NbWRu2N2 (P4mm)

NbWRu2N2 was modelled from TaWRu2N2 (P4mm; itself made from TaMoN by substitution) by replacing Ta by Nb.

Structure relaxed by PBEsol in a DFT program. Relaxed separately: the machine-learned potential PET-OMat-S.

Computing times, on virtual CPUs of a shared Intel Xeon (Granite Rapids) server
Method | k-points | One run
PBEsol | 12×12×4 | 62 s on 1 CPU
r2SCAN+SOC | 12×12×4 | 7.7 min on 1 CPU
PET-OMat-S | n/a | under 1 s on 1 CPU
One run is the wall time to compute the 6-atom cell from scratch, at fixed geometry with those k-points, plus any analysis of its bands, orbitals and charges, which differs between methods.

A machine-learned potential finds that this structure, once disturbed, distorts and gains at least 60 meV per atom. The plasma energy is the unscreened one, from the bands' slopes on the Fermi surface, which was sampled on a fine grid of its own, and not on the k-mesh. It is not the plasmon's energy, which is shifted by transitions between bands. Among metals that have been measured, Drude fits to optical data mostly come within 10% of such values for simple and noble metals. They are up to about 40% lower for transition metals and their compounds, and lower still for strongly correlated ones. The mean over directions is a root mean square, and can be far from the value in any one direction: here the values in the basal plane and along c differ by a factor of up to 2.3. Spin-orbit coupling can matter with W: in tests on metals with 5d elements, it lowered the plasma energy by 5% typically and 17% at most. The product ρλ of resistivity and mean free path follows from the Fermi surface alone, which was sampled on a fine grid of its own, and not on the k-mesh. It assumes one mean free path λ for all electrons, and gives neither ρ nor λ by itself. The smaller it is, the less resistivity a thin film's or wire's surfaces add. As a guide to real films it is rough: among metals that have been measured, fits to resistivity against thickness match it for some, and are larger for most, at times tenfold. The mean over directions is a harmonic one, and can be far from the value in any one direction: here the values in the basal plane and along c differ by a factor of up to 3.7. Spin-orbit coupling can matter with W: in tests on W and Pt, it raised ρλ by 10 to 25%.

data_NbWRu2N2
_symmetry_space_group_name_H-M 'P4mm'
_symmetry_Int_Tables_number 99
_cell_length_a 2.866
_cell_length_b 2.866
_cell_length_c 8.685
_cell_angle_alpha 90
_cell_angle_beta 90
_cell_angle_gamma 90
loop_
_atom_site_label
_atom_site_fract_x
_atom_site_fract_y
_atom_site_fract_z
N1 0 0 0.3543
N2 0.5 0.5 0.5929
Ru1 0.5 0.5 0.9151
Ru2 0 0 0.1147
Nb1 0.5 0.5 0.3354
W1 0 0 0.6876

At 0 K, PBEsol finds it unstable against strain.

Property | Method and value
Formation energy (eV/atom) | PBEsol gives −0.348, PET-OMat-S gives −0.251
Volume per atom (Å³) | PBEsol gives 11.89, PET-OMat-S gives 12.27
Drude plasma energy (mean over directions), in eV | PBEsol gives 4.80
Resistivity times mean free path, ρλ (mean over directions), in 10⁻¹⁶ Ω m² | PBEsol gives 9.08

It has no band gap in PBEsol, and the states at the Fermi level are mainly Ru d and W d.